Relaxed structures: YAgAl

In YAgAl, one Ag atom in 9 (next to 6 Al and 3 Y) was replaced by Mg, Ni or Pb. All runs used one cell of 27 atoms, in which the atoms and the lattice relaxed.

YAgAl (P31m), relaxed in PBEsol:
{"group": "P31m", "cell": {"a": 7.189, "c": 4.158}, "sites": [["Ag", "1a", 0, 0, 0.0001], ["Ag", "2b", "1/3", "2/3", 0.4998], ["Al", "3c", 0, 0.7613, 0.5], ["Y", "3c", 0, 0.4155, 0.0001]]}

YAgAl (P31m), relaxed in r2SCAN+rVV10:
{"group": "P31m", "cell": {"a": 7.215, "c": 4.2}, "sites": [["Ag", "1a", 0, 0, 0.0001], ["Ag", "2b", "1/3", "2/3", 0.4998], ["Al", "3c", 0, 0.7644, 0.5], ["Y", "3c", 0, 0.4155, 0.0001]]}

Mg substituting for Ag (next to 6 Al and 3 Y) in YAgAl (P31m), 1 in 9, relaxed in r2SCAN:
{"group": "R3m", "cell": {"a": 12.566, "c": 12.718}, "sites": [["Ag", "3a", 0, 0, 0.3337], ["Ag", "3a", 0, 0, 0.6662], ["Ag", "18c", 0.0011, 0.3335, 0.1667], ["Al", "9b", 0.0782, 0.1563, 0.4991], ["Al", "9b", 0.08, 0.16, 0.1715], ["Al", "9b", 0.0802, 0.1603, 0.8297], ["Mg", "3a", 0, 0, 0.0004], ["Y", "9b", 0.1922, 0.3845, 0.6647], ["Y", "9b", 0.1938, 0.3876, 0.0002], ["Y", "9b", 0.195, 0.3901, 0.3347]]}

Mg substituting for Ag (next to 6 Al and 3 Y) in YAgAl (P31m), 1 in 9, relaxed in PBEsol:
{"group": "R3m", "cell": {"a": 12.484, "c": 12.545}, "sites": [["Ag", "3a", 0, 0, 0.3338], ["Ag", "3a", 0, 0, 0.666], ["Ag", "18c", 0.0012, 0.3336, 0.1667], ["Al", "9b", 0.0793, 0.1587, 0.4991], ["Al", "9b", 0.0813, 0.1626, 0.172], ["Al", "9b", 0.0814, 0.1627, 0.8293], ["Mg", "3a", 0, 0, 0.0005], ["Y", "9b", 0.1923, 0.3846, 0.6646], ["Y", "9b", 0.1938, 0.3875, 0.0001], ["Y", "9b", 0.1951, 0.3902, 0.3349]]}

Mg substituting for Ag (next to 6 Al and 3 Y) in YAgAl (P31m), 1 in 9, relaxed in r2SCAN+rVV10:
{"group": "R3m", "cell": {"a": 12.527, "c": 12.67}, "sites": [["Ag", "3a", 0, 0, 0.3338], ["Ag", "3a", 0, 0, 0.6661], ["Ag", "18c", 0.0012, 0.3335, 0.1667], ["Al", "9b", 0.0783, 0.1566, 0.4991], ["Al", "9b", 0.0801, 0.1603, 0.1715], ["Al", "9b", 0.0803, 0.1605, 0.8297], ["Mg", "3a", 0, 0, 0.0004], ["Y", "9b", 0.1922, 0.3844, 0.6647], ["Y", "9b", 0.1937, 0.3874, 0.0002], ["Y", "9b", 0.195, 0.3899, 0.3347]]}

Ni substituting for Ag (next to 6 Al and 3 Y) in YAgAl (P31m), 1 in 9, relaxed in r2SCAN:
{"group": "R3m", "cell": {"a": 12.501, "c": 12.532}, "sites": [["Ag", "3a", 0, 0, 0.332], ["Ag", "3a", 0, 0, 0.6686], ["Ag", "18c", 0.0003, 0.3336, 0.4999], ["Al", "9b", 0.0754, 0.1508, 0.8421], ["Al", "9b", 0.0755, 0.151, 0.1578], ["Al", "9b", 0.0784, 0.1568, 0.5007], ["Ni", "3a", 0, 0, 0], ["Y", "9b", 0.1948, 0.3895, 0.3329], ["Y", "9b", 0.1959, 0.3918, 0.9988], ["Y", "9b", 0.1992, 0.3985, 0.6677]]}

Ni substituting for Ag (next to 6 Al and 3 Y) in YAgAl (P31m), 1 in 9, relaxed in PBEsol:
{"group": "R3m", "cell": {"a": 12.39, "c": 12.406}, "sites": [["Ag", "3a", 0, 0, 0.3323], ["Ag", "3a", 0, 0, 0.6683], ["Ag", "18c", 0.0002, 0.3331, 0.8332], ["Al", "9b", 0.0766, 0.1531, 0.8415], ["Al", "9b", 0.0766, 0.1532, 0.158], ["Al", "9b", 0.0795, 0.1591, 0.5009], ["Ni", "3a", 0, 0, 0.9999], ["Y", "9b", 0.1945, 0.3891, 0.3328], ["Y", "9b", 0.1958, 0.3916, 0.9991], ["Y", "9b", 0.1991, 0.3982, 0.6676]]}

Ni substituting for Ag (next to 6 Al and 3 Y) in YAgAl (P31m), 1 in 9, relaxed in r2SCAN+rVV10:
{"group": "R3m", "cell": {"a": 12.456, "c": 12.489}, "sites": [["Ag", "3a", 0, 0, 0.332], ["Ag", "3a", 0, 0, 0.6686], ["Ag", "18c", 0.0003, 0.3337, 0.4999], ["Al", "9b", 0.0756, 0.1512, 0.8419], ["Al", "9b", 0.0757, 0.1514, 0.1579], ["Al", "9b", 0.0786, 0.1571, 0.5008], ["Ni", "3a", 0, 0, 0], ["Y", "9b", 0.1946, 0.3892, 0.3328], ["Y", "9b", 0.1958, 0.3916, 0.9989], ["Y", "9b", 0.199, 0.398, 0.6678]]}

Pb substituting for Ag (next to 6 Al and 3 Y) in YAgAl (P31m), 1 in 9, relaxed in r2SCAN:
{"group": "R3m", "cell": {"a": 12.739, "c": 12.515}, "sites": [["Ag", "3a", 0, 0, 0.3319], ["Ag", "3a", 0, 0, 0.6679], ["Ag", "18c", 0.0029, 0.3354, 0.8331], ["Al", "9b", 0.0787, 0.1575, 0.4996], ["Al", "9b", 0.0836, 0.1672, 0.8235], ["Al", "9b", 0.084, 0.1681, 0.1779], ["Pb", "3a", 0, 0, 0.001], ["Y", "9b", 0.1919, 0.3837, 0.6613], ["Y", "9b", 0.1956, 0.3911, 0.3354], ["Y", "9b", 0.1961, 0.3921, 0.0025]]}

Pb substituting for Ag (next to 6 Al and 3 Y) in YAgAl (P31m), 1 in 9, relaxed in PBEsol:
{"group": "R3m", "cell": {"a": 12.626, "c": 12.396}, "sites": [["Ag", "3a", 0, 0, 0.3322], ["Ag", "3a", 0, 0, 0.6675], ["Ag", "18c", 0.0021, 0.3352, 0.8331], ["Al", "9b", 0.0797, 0.1595, 0.4992], ["Al", "9b", 0.0843, 0.1686, 0.8236], ["Al", "9b", 0.0847, 0.1695, 0.1783], ["Pb", "3a", 0, 0, 0.0013], ["Y", "9b", 0.1918, 0.3836, 0.6617], ["Y", "9b", 0.1957, 0.3915, 0.3356], ["Y", "9b", 0.1958, 0.3915, 0.0018]]}

Pb substituting for Ag (next to 6 Al and 3 Y) in YAgAl (P31m), 1 in 9, relaxed in r2SCAN+rVV10:
{"group": "R3m", "cell": {"a": 12.693, "c": 12.471}, "sites": [["Ag", "3a", 0, 0, 0.332], ["Ag", "3a", 0, 0, 0.6679], ["Ag", "18c", 0.0027, 0.3353, 0.8331], ["Al", "9b", 0.0789, 0.1578, 0.4996], ["Al", "9b", 0.0836, 0.1672, 0.8236], ["Al", "9b", 0.084, 0.168, 0.1778], ["Pb", "3a", 0, 0, 0.001], ["Y", "9b", 0.1918, 0.3837, 0.6615], ["Y", "9b", 0.1955, 0.391, 0.3354], ["Y", "9b", 0.1959, 0.3918, 0.0023]]}
